Relaxed structures: AlN

One point defect at a time was put into AlN: N vacancy; Al vacancy; Li interstitial. The perfect cell has 36 atoms. Its lattice was held, and the atoms relaxed.

A neutral Li interstitial in AlN (P63mc), 36-atom cell, spin-polarized, relaxed in PBE (VASP):
{"group": "R3m", "cell": {"a": 9.386, "c": 15.049}, "sites": [["Al", "9b", 0.0993, 0.5497, 0.3427], ["Al", "9b", 0.1102, 0.5551, 0.003], ["Al", "9b", 0.1106, 0.2212, 0.0023], ["Al", "9b", 0.2181, 0.4362, 0.1663], ["Al", "9b", 0.221, 0.1105, 0.1715], ["Al", "9b", 0.2214, 0.4428, 0.5039], ["Li", "3a", 0, 0, 0.5939], ["N", "9b", 0.1092, 0.2184, 0.545], ["N", "9b", 0.1104, 0.2209, 0.2103], ["N", "9b", 0.1111, 0.2222, 0.8756], ["N", "9b", 0.2163, 0.1082, 0.0448], ["N", "9b", 0.2204, 0.1102, 0.7094], ["N", "9b", 0.2217, 0.4434, 0.0413]]}
